Relaxed structures: Pb4SnTe5

Biaxial strain was applied to Pb4SnTe5 in the (100) plane. Positive strain is tensile. Indices refer to the conventional cell of the ordered crystal (C2/m). On the cubic axes of the simpler crystal in which Sn and Pb aren't told apart, (100) is of the type {211}. The atoms and the rest of the lattice relaxed, so that the only stress is the imposed one.

Pb4SnTe5 (C2/m), -0.5% biaxial strain in the (100) plane, relaxed in PBEsol (VASP):
{"group": "C2/m", "cell": {"a": 15.109, "b": 4.51, "c": 11.052, "beta": 119.47}, "sites": [["Pb", "4i", 0.102, 0.5, 0.9017], ["Pb", "4i", 0.1986, 0, 0.3023], ["Sn", "2c", 0, 0, 0.5], ["Te", "2a", 0, 0, 0], ["Te", "4i", 0.0961, 0.5, 0.4019], ["Te", "4i", 0.198, 0, 0.7945]]}

Pb4SnTe5 (C2/m), +0.5% biaxial strain in the (100) plane, relaxed in PBEsol (VASP):
{"group": "C2/m", "cell": {"a": 14.983, "b": 4.556, "c": 11.163, "beta": 119.55}, "sites": [["Pb", "4i", 0.1019, 0.5, 0.9015], ["Pb", "4i", 0.1986, 0, 0.3022], ["Sn", "2c", 0, 0, 0.5], ["Te", "2a", 0, 0, 0], ["Te", "4i", 0.0963, 0.5, 0.4021], ["Te", "4i", 0.1981, 0, 0.7946]]}

Pb4SnTe5 (C2/m), +1% biaxial strain in the (100) plane, relaxed in PBEsol (VASP):
{"group": "C2/m", "cell": {"a": 14.92, "b": 4.578, "c": 11.218, "beta": 119.59}, "sites": [["Pb", "4i", 0.1019, 0.5, 0.9014], ["Pb", "4i", 0.1986, 0, 0.3022], ["Sn", "2c", 0, 0, 0.5], ["Te", "2a", 0, 0, 0], ["Te", "4i", 0.0963, 0.5, 0.4021], ["Te", "4i", 0.1982, 0, 0.7947]]}

Pb4SnTe5 (C2/m), +1% biaxial strain in the (100) plane, other dimensions held, relaxed in PBEsol (VASP):
{"group": "C2/m", "cell": {"a": 15.08, "b": 4.578, "c": 11.218, "beta": 119.75}, "sites": [["Pb", "4i", 0.1018, 0.5, 0.9014], ["Pb", "4i", 0.1987, 0, 0.3021], ["Sn", "2c", 0, 0, 0.5], ["Te", "2a", 0, 0, 0], ["Te", "4i", 0.0963, 0.5, 0.4021], ["Te", "4i", 0.1982, 0, 0.7948]]}
